Computed properties of HgRh2O4 (Fd-3m)

HgRh2O4 was modelled from ZnRh2O4 (Fd-3m) by replacing Zn by Hg.

Our DFT code relaxed the cell in r2SCAN, with our DFT code's soft PAW datasets, plane waves to 500 eV, Gaussian smearing of 0.02 eV. That geometry also served for the hybrid HSE06 (our DFT code).

Computing times, on virtual CPUs of a shared AMD EPYC server
Method | k-points | One run
r2SCAN (our DFT code) | 5×5×5 | 25 s on 1 CPU
r2SCAN-L (VASP) | 5×5×5 | not given
r2SCAN+D3(BJ)-ATM (our DFT code) | 5×5×5 | 15 s on 1 CPU
HSE06 (our DFT code) | 3×3×3 | 47 s on 1 CPU
DD-RSH-CAM (our DFT code) | 3×3×3 | 62 s on 1 CPU
One run is the wall time to compute the 14-atom cell from scratch, at fixed geometry with those k-points, plus any analysis of its bands, orbitals and charges, which differs between methods. One run of DD-RSH-CAM (our DFT code) leaves out the run for its permittivity.

Spin-orbit coupling is left out of the properties listed below, though the crystal holds Hg. For the thermal conductivity, force constants were fitted to randomly displaced supercells, with k-meshes of their own, for the phonons' Boltzmann equation with three-phonon, four-phonon and isotope scattering. The crystal is perfect, ordered and at its 0 K volume, and conduction and scattering by electrons are left out. With r2SCAN or PBEsol, half of about 90 measured crystals came within a fifth and nine in ten within a factor of 2, not counting the softest and most anharmonic, for which no value is given. Heat that tunnels between modes is added, by Wigner's formula. A learned potential lacks long-range dipole forces, and is typically 10 to 25% from DFT.

The crystal is cubic (Fd-3m). Its primitive cell in POSCAR format:
HgRh2O4
1.0
0 4.4333 4.4333
4.4333 0 4.4333
4.4333 4.4333 0
O Hg Rh
8 2 4
Direct
0.8957 0.8957 0.8957
0.3543 0.3543 0.3543
0.937 0.3543 0.3543
0.313 0.8957 0.8957
0.8957 0.8957 0.313
0.3543 0.3543 0.937
0.3543 0.937 0.3543
0.8957 0.313 0.8957
0.75 0.75 0.75
0.5 0.5 0.5
0.125 0.125 0.125
0.625 0.125 0.125
0.125 0.125 0.625
0.125 0.625 0.125

Property | r2SCAN | HSE06
Band gap (eV) | 0.94 | 2.07
Formation energy (eV/atom) | −0.785 | n/a
Volume per atom (Å³) | 12.45 | n/a
Mean lattice thermal conductivity at 300 K (W/(m K)) | 8.8 | n/a

In r2SCAN the gap is nearly direct; the valence edge is mainly Rh d and O p. The machine-learned potential PET-MAD-S 1.6 disagrees on the mean lattice thermal conductivity at 300 K, giving 5.6 W/(m K).

At 0 K, r2SCAN finds no imaginary vibration at the zone centre.